Trigonal Pt2AgCu2In from first principles

This crystal was derived from Ni2AgCu2In (P3m1; itself made from Ni2In by substitution) by replacing Ni by Pt.

How was it computed?
We optimised the atoms and lattice with plane-wave PBEsol in GPAW, keeping the symmetry. For comparison we relaxed it with the machine-learned potential SevenNet-0.

Computing times, on virtual CPUs of a shared AMD EPYC server
Method | k-points | One run
PBEsol (GPAW) | 11×11×8 | 2.1 min on 6 CPUs
r2SCAN (VASP) | 11×11×8 | not given
SevenNet-0 | n/a | under 1 s on 1 CPU
One run is the wall time to compute the 6-atom cell from scratch, at fixed geometry with those k-points, plus any analysis of its bands, orbitals and charges, which differs between methods.

A machine-learned potential finds that this structure, once disturbed, distorts and gains at least 61 meV per atom. The density of states is a broadened average over interpolated bands, and can be 20% or more from the value at the Fermi level itself.

What does the calculation predict?
Method | Formation energy (eV/atom) | Volume per atom (Å³) | Density of states at E_F (states/eV per atom)
PBEsol | −0.114 | 15.07 | 0.35
SevenNet-0 | −0.105 | 15.98 | n/a

It has no band gap in PBEsol.

What is known of its stability?
At 0 K, SevenNet-0 finds it unstable against strain.

Where are the atoms?
The crystal is trigonal (P3m1). Its primitive cell in fractional coordinates:
a, b, c = 4.371, 4.371, 5.466 Å; α, β, γ = 90°, 90°, 120°
Pt 0.3333 0.6667 0.9946
Pt 0 0 0.6618
Cu 0.3333 0.6667 0.4818
Cu 0.6667 0.3333 0.3466
Ag 0 0 0.1818
In 0.6667 0.3333 0.8333